Computed properties of TaWS3Se (R3m)

This crystal was modelled from NbWS3Se (R3m; itself made from WS2 by substitution) by replacing Nb by Ta.

We optimised the atoms and lattice with plane-wave rev-vdW-DF2 in VASP, keeping the symmetry.

Computing times, on virtual CPUs of a shared Intel Xeon server
Method | k-points | One run
rev-vdW-DF2 (VASP) | 14×14×14 | 3.4 min on 4 CPUs
r2SCAN+D3(BJ) (VASP) | 14×14×14 | 3.3 min on 6 CPUs
One run is the wall time to compute the 6-atom cell from scratch, at fixed geometry with those k-points, plus any analysis of its bands, orbitals and charges, which differs between methods.

The formation energy's elemental references include the S8 molecule. The density of states is a broadened average over interpolated bands, and can be 20% or more from the value at the Fermi level itself.

{"space_group": "R3m (No. 160, hexagonal axes)", "abc_angstrom": [3.277, 3.277, 37.029], "angles": [90, 90, 120], "sites": [["S", "3a", 0, 0, 0.6218], ["S", "3a", 0, 0, 0.2099], ["S", "3a", 0, 0, 0.1268], ["Se", "3a", 0, 0, 0.7114], ["Ta", "3a", 0, 0, 0.9971], ["W", "3a", 0, 0, 0.5017]]}

Formation energy (eV/atom): rev-vdW-DF2 gives −0.955
Volume per atom (Å³): rev-vdW-DF2 gives 19.14
Density of states at E_F (states/eV per atom): rev-vdW-DF2 gives 0.44

It has no band gap in rev-vdW-DF2, and the states at the Fermi level are mainly Ta d.